Relaxed structures: GaAl5N4P2

One point defect at a time was put into GaAl5N4P2: N vacancy (site 1 of 4); N vacancy (site 2 of 4); Ga interstitial. The perfect cell has 36 atoms. Its lattice was held, and the atoms relaxed.

GaAl5N4P2 (P3m1), relaxed in r2SCAN+rVV10:
{"group": "P3m1", "cell": {"a": 3.338, "c": 16.51}, "sites": [["Al", "1a", 0, 0, 0.1472], ["Al", "1a", 0, 0, 0.501], ["Al", "1c", "2/3", "1/3", 0.0023], ["Al", "1c", "2/3", "1/3", 0.3556], ["Al", "1c", "2/3", "1/3", 0.6454], ["Ga", "1a", 0, 0, 0.8534], ["N", "1a", 0, 0, 0.6154], ["N", "1a", 0, 0, 0.9728], ["N", "1c", "2/3", "1/3", 0.1168], ["N", "1c", "2/3", "1/3", 0.4711], ["P", "1a", 0, 0, 0.2903], ["P", "1c", "2/3", "1/3", 0.7887]]}

A neutral N vacancy (site 1 of 4) in GaAl5N4P2 (P3m1), 36-atom cell, spin-polarized, relaxed in r2SCAN:
{"group": "P31m", "cell": {"a": 5.784, "c": 16.515}, "sites": [["Al", "1a", 0, 0, 0.3555], ["Al", "1a", 0, 0, 0.6448], ["Al", "1a", 0, 0, 0.9877], ["Al", "2b", "1/3", "2/3", 0.3543], ["Al", "2b", "1/3", "2/3", 0.6455], ["Al", "2b", "1/3", "2/3", 0.9982], ["Al", "3c", 0, 0.643, 0.8534], ["Al", "3c", 0, 0.6659, 0.4995], ["Ga", "3c", 0, 0.6698, 0.1455], ["N", "1a", 0, 0, 0.5297], ["N", "2b", "1/3", "2/3", 0.53], ["N", "2b", "1/3", "2/3", 0.8839], ["N", "3c", 0, 0.6662, 0.3851], ["N", "3c", 0, 0.6676, 0.0258], ["P", "1a", 0, 0, 0.2125], ["P", "2b", "1/3", "2/3", 0.2103], ["P", "3c", 0, 0.6681, 0.7114]]}

A neutral N vacancy (site 1 of 4) in GaAl5N4P2 (P3m1), 36-atom cell, spin-polarized, relaxed in PBEsol:
{"group": "P31m", "cell": {"a": 5.774, "c": 16.578}, "sites": [["Al", "1a", 0, 0, 0.0121], ["Al", "1a", 0, 0, 0.3564], ["Al", "1a", 0, 0, 0.6443], ["Al", "2b", "1/3", "2/3", 0.0016], ["Al", "2b", "1/3", "2/3", 0.3554], ["Al", "2b", "1/3", "2/3", 0.6459], ["Al", "3c", 0, 0.3342, 0.5009], ["Al", "3c", 0, 0.3527, 0.1452], ["Ga", "3c", 0, 0.3297, 0.855], ["N", "1a", 0, 0, 0.4713], ["N", "2b", "1/3", "2/3", 0.1159], ["N", "2b", "1/3", "2/3", 0.4707], ["N", "3c", 0, 0.3319, 0.9741], ["N", "3c", 0, 0.334, 0.6153], ["P", "1a", 0, 0, 0.7868], ["P", "2b", "1/3", "2/3", 0.7895], ["P", "3c", 0, 0.3316, 0.2877]]}

A neutral N vacancy (site 1 of 4) in GaAl5N4P2 (P3m1), 36-atom cell, spin-polarized, relaxed in r2SCAN+rVV10:
{"group": "P31m", "cell": {"a": 5.782, "c": 16.51}, "sites": [["Al", "1a", 0, 0, 0.3556], ["Al", "1a", 0, 0, 0.6447], ["Al", "1a", 0, 0, 0.9876], ["Al", "2b", "1/3", "2/3", 0.3544], ["Al", "2b", "1/3", "2/3", 0.6455], ["Al", "2b", "1/3", "2/3", 0.9982], ["Al", "3c", 0, 0.6435, 0.8534], ["Al", "3c", 0, 0.6659, 0.4995], ["Ga", "3c", 0, 0.6699, 0.1454], ["N", "1a", 0, 0, 0.5296], ["N", "2b", "1/3", "2/3", 0.5299], ["N", "2b", "1/3", "2/3", 0.8839], ["N", "3c", 0, 0.6662, 0.385], ["N", "3c", 0, 0.6676, 0.0258], ["P", "1a", 0, 0, 0.2126], ["P", "2b", "1/3", "2/3", 0.2104], ["P", "3c", 0, 0.6681, 0.7114]]}

A neutral N vacancy (site 2 of 4) in GaAl5N4P2 (P3m1), 36-atom cell, spin-polarized, relaxed in r2SCAN:
{"group": "P31m", "cell": {"a": 5.784, "c": 16.515}, "sites": [["Al", "1a", 0, 0, 0.4884], ["Al", "1a", 0, 0, 0.8539], ["Al", "2b", "1/3", "2/3", 0.4998], ["Al", "2b", "1/3", "2/3", 0.8521], ["Al", "3c", 0, 0.3286, 0.6434], ["Al", "3c", 0, 0.3343, 0.9981], ["Al", "3c", 0, 0.356, 0.3552], ["Ga", "1a", 0, 0, 0.1471], ["Ga", "2b", "1/3", "2/3", 0.1478], ["N", "1a", 0, 0, 0.0278], ["N", "2b", "1/3", "2/3", 0.0282], ["N", "2b", "1/3", "2/3", 0.3855], ["N", "3c", 0, 0.3321, 0.5279], ["N", "3c", 0, 0.3341, 0.8836], ["P", "1a", 0, 0, 0.7118], ["P", "2b", "1/3", "2/3", 0.7082], ["P", "3c", 0, 0.3323, 0.2129]]}

A neutral N vacancy (site 2 of 4) in GaAl5N4P2 (P3m1), 36-atom cell, spin-polarized, relaxed in PBEsol:
{"group": "P31m", "cell": {"a": 5.774, "c": 16.578}, "sites": [["Al", "1a", 0, 0, 0.1452], ["Al", "1a", 0, 0, 0.5119], ["Al", "2b", "1/3", "2/3", 0.1475], ["Al", "2b", "1/3", "2/3", 0.5005], ["Al", "3c", 0, 0.6485, 0.6439], ["Al", "3c", 0, 0.6655, 0.0019], ["Al", "3c", 0, 0.6721, 0.3573], ["Ga", "1a", 0, 0, 0.8542], ["Ga", "2b", "1/3", "2/3", 0.8531], ["N", "1a", 0, 0, 0.9729], ["N", "2b", "1/3", "2/3", 0.6148], ["N", "2b", "1/3", "2/3", 0.972], ["N", "3c", 0, 0.6656, 0.1163], ["N", "3c", 0, 0.6684, 0.4724], ["P", "1a", 0, 0, 0.2869], ["P", "2b", "1/3", "2/3", 0.2912], ["P", "3c", 0, 0.668, 0.7866]]}

A neutral N vacancy (site 2 of 4) in GaAl5N4P2 (P3m1), 36-atom cell, spin-polarized, relaxed in r2SCAN+rVV10:
{"group": "P31m", "cell": {"a": 5.782, "c": 16.51}, "sites": [["Al", "1a", 0, 0, 0.4881], ["Al", "1a", 0, 0, 0.8542], ["Al", "2b", "1/3", "2/3", 0.4997], ["Al", "2b", "1/3", "2/3", 0.8523], ["Al", "3c", 0, 0.3285, 0.6433], ["Al", "3c", 0, 0.3343, 0.9982], ["Al", "3c", 0, 0.3552, 0.3553], ["Ga", "1a", 0, 0, 0.1469], ["Ga", "2b", "1/3", "2/3", 0.1477], ["N", "1a", 0, 0, 0.0277], ["N", "2b", "1/3", "2/3", 0.0282], ["N", "2b", "1/3", "2/3", 0.3854], ["N", "3c", 0, 0.3321, 0.5279], ["N", "3c", 0, 0.3341, 0.8836], ["P", "1a", 0, 0, 0.7121], ["P", "2b", "1/3", "2/3", 0.7084], ["P", "3c", 0, 0.3323, 0.2129]]}

A neutral Ga interstitial in GaAl5N4P2 (P3m1), 36-atom cell, relaxed in r2SCAN:
37
Lattice="5.0092 -2.8921 0 5.0092 2.8921 0 0 0 16.5151" pbc="T T T"
Al 6.425 -1.863 0.232
Al 4.73 1.019 0.24
Al 8.091 1.041 0.255
N 6.467 -1.842 2.095
N 4.792 1.009 2.099
N 8.109 1.029 2.119
Al 3.11 0.068 2.514
Al 9.806 0.067 2.456
Al 6.459 0.056 2.553
P 0.046 0.024 4.782
P 3.321 0.038 4.84
P 6.678 -0.02 4.88
Al 3.384 -1.918 5.828
Al 5.009 1.007 5.861
Al 1.667 0.952 5.966
N 3.415 -1.918 7.686
N 5.055 0.997 7.724
N 1.719 0.958 7.854
Al 3.462 -0.037 8.19
Al 6.749 0.083 8.154
Al 5.007 2.881 8.238
N 3.486 -0.052 10.035
N 6.81 0.074 9.986
N 0.035 0.017 10.096
Al 1.806 0.985 10.254
Al 3.416 -1.917 10.623
Al 5.135 0.91 10.626
P 7.452 -1.438 12.47
Ga 1.204 -0.614 12.593
P 5.475 -0.581 12.6
P 3.376 -1.728 13.252
Ga 3.411 0.353 14.395
Ga 6.289 0.504 14.443
Ga 4.698 2.55 14.476
N 3.029 0.039 16.348
N 6.44 0.051 16.311
N 9.759 0.108 16.416

A neutral Ga interstitial in GaAl5N4P2 (P3m1), 36-atom cell, relaxed in PBEsol:
37
Lattice="5.0006 -2.8871 0 5.0006 2.8871 0 0 0 16.5777" pbc="T T T"
Al 6.426 -1.859 0.223
Al 4.729 1.012 0.235
Al 8.079 1.042 0.242
N 6.459 -1.84 2.097
N 4.782 1.006 2.105
N 8.093 1.03 2.119
Al 9.786 0.067 2.431
Al 3.103 0.068 2.513
Al 6.446 0.057 2.545
P 0.046 0.012 4.769
P 3.31 0.029 4.848
P 6.662 -0.032 4.883
Al 3.382 -1.93 5.859
Al 4.998 1.002 5.895
Al 1.654 0.939 5.997
N 3.394 -1.927 7.724
N 5.029 0.987 7.765
N 1.697 0.949 7.887
Al 3.429 -0.044 8.23
Al 6.72 0.067 8.196
Al 4.987 2.87 8.281
N 6.769 0.065 10.038
N 3.45 -0.062 10.084
N 0.018 0.002 10.152
Al 1.776 0.975 10.342
Al 3.386 -1.926 10.683
Al 5.086 0.91 10.675
P 7.534 -1.333 12.521
Ga 1.257 -0.566 12.634
P 5.456 -0.575 12.629
P 3.388 -1.733 13.297
Ga 3.414 0.378 14.431
Ga 6.304 0.479 14.491
Ga 4.748 2.566 14.537
N 3.04 0.045 16.398
N 6.432 0.05 16.378
N 9.75 0.104 16.494

A neutral Ga interstitial in GaAl5N4P2 (P3m1), 36-atom cell, relaxed in r2SCAN+rVV10:
37
Lattice="5.007 -2.8908 0 5.007 2.8908 0 0 0 16.5104" pbc="T T T"
Al 6.422 -1.86 0.229
Al 4.726 1.019 0.239
Al 8.085 1.043 0.252
N 6.463 -1.84 2.093
N 4.788 1.01 2.098
N 8.103 1.03 2.117
Al 3.106 0.069 2.513
Al 9.8 0.068 2.451
Al 6.455 0.058 2.551
P 0.049 0.022 4.776
P 3.32 0.037 4.839
P 6.677 -0.023 4.878
Al 3.384 -1.92 5.826
Al 5.009 1.006 5.86
Al 1.666 0.95 5.967
N 3.414 -1.92 7.684
N 5.052 0.995 7.723
N 1.718 0.956 7.856
Al 3.461 -0.04 8.188
Al 6.746 0.082 8.153
Al 5.004 2.878 8.238
N 3.485 -0.055 10.033
N 6.806 0.073 9.985
N 0.035 0.015 10.097
Al 1.805 0.983 10.25
Al 3.414 -1.918 10.625
Al 5.13 0.908 10.626
P 7.462 -1.431 12.464
Ga 1.206 -0.608 12.588
P 5.476 -0.586 12.596
P 3.37 -1.728 13.253
Ga 3.411 0.356 14.389
Ga 6.282 0.503 14.439
Ga 4.701 2.554 14.472
N 3.027 0.041 16.341
N 6.435 0.052 16.306
N 9.754 0.11 16.412
